Relaxed structures: Ge2BiSbTeSe4

Biaxial strain was applied to Ge2BiSbTeSe4 in the (100) plane. Positive strain is tensile. Indices refer to the conventional cell of the ordered crystal (Cm). The atoms and the rest of the lattice relaxed, so that the only stress is the imposed one.

Ge2BiSbTeSe4 (Cm), relaxed in PBE (GPAW):
{"group": "Cm", "cell": {"a": 13.267, "b": 5.853, "c": 9.397, "beta": 133.39}, "sites": [["Bi", "2a", 0.3141, 0, 0.3968], ["Ge", "2a", 0.0737, 0, 0.788], ["Ge", "2a", 0.4768, 0, 0.9454], ["Sb", "2a", 0.1764, 0.5, 0.5677], ["Se", "2a", 0.0938, 0.5, 0.8008], ["Se", "2a", 0.2215, 0, 0.6257], ["Se", "2a", 0.315, 0.5, 0.4389], ["Se", "2a", 0.4246, 0, 0.2247], ["Te", "2a", 0.004, 0, 0.012]]}

Ge2BiSbTeSe4 (Cm), -1.2% biaxial strain in the (100) plane, relaxed in PBE (GPAW):
{"group": "Cm", "cell": {"a": 13.321, "b": 5.783, "c": 9.285, "beta": 133.18}, "sites": [["Bi", "2a", 0.3142, 0, 0.3955], ["Ge", "2a", 0.0709, 0, 0.7838], ["Ge", "2a", 0.4775, 0, 0.9506], ["Sb", "2a", 0.1756, 0.5, 0.5689], ["Se", "2a", 0.0935, 0.5, 0.8003], ["Se", "2a", 0.2241, 0, 0.6289], ["Se", "2a", 0.3135, 0.5, 0.4354], ["Se", "2a", 0.4257, 0, 0.2221], ["Te", "2a", 0.0051, 0, 0.0145]]}

Ge2BiSbTeSe4 (Cm), -2.4% biaxial strain in the (100) plane, relaxed in PBE (GPAW):
{"group": "Cm", "cell": {"a": 13.422, "b": 5.713, "c": 9.173, "beta": 132.97}, "sites": [["Bi", "2a", 0.3143, 0, 0.3943], ["Ge", "2a", 0.0666, 0, 0.7769], ["Ge", "2a", 0.478, 0, 0.957], ["Sb", "2a", 0.175, 0.5, 0.5715], ["Se", "2a", 0.0925, 0.5, 0.7985], ["Se", "2a", 0.2276, 0, 0.6329], ["Se", "2a", 0.311, 0.5, 0.4309], ["Se", "2a", 0.4278, 0, 0.2211], ["Te", "2a", 0.0071, 0, 0.0168]]}

Ge2BiSbTeSe4 (Cm), -3.6% biaxial strain in the (100) plane, relaxed in PBE (GPAW):
{"group": "Cm", "cell": {"a": 13.377, "b": 5.642, "c": 9.062, "beta": 131.8}, "sites": [["Bi", "2a", 0.3139, 0, 0.2348], ["Ge", "2a", 0.061, 0, 0.3549], ["Ge", "2a", 0.4785, 0, 0.9927], ["Sb", "2a", 0.1746, 0.5, 0.774], ["Se", "2a", 0.0906, 0.5, 0.386], ["Se", "2a", 0.232, 0, 0.8258], ["Se", "2a", 0.308, 0.5, 0.1901], ["Se", "2a", 0.431, 0, 0.6398], ["Te", "2a", 0.0104, 0, 0.0018]]}

Ge2BiSbTeSe4 (Cm), -3.6% biaxial strain in the (100) plane, other dimensions held, relaxed in PBE (GPAW):
{"group": "Cm", "cell": {"a": 13.044, "b": 5.642, "c": 9.059, "beta": 132.35}, "sites": [["Bi", "2a", 0.3099, 0, 0.3921], ["Ge", "2a", 0.0748, 0, 0.7863], ["Ge", "2a", 0.4789, 0, 0.9584], ["Sb", "2a", 0.1741, 0.5, 0.5665], ["Se", "2a", 0.0966, 0.5, 0.8017], ["Se", "2a", 0.2233, 0, 0.6329], ["Se", "2a", 0.3188, 0.5, 0.4314], ["Se", "2a", 0.4225, 0, 0.2134], ["Te", "2a", 0.001, 0, 0.0173]]}
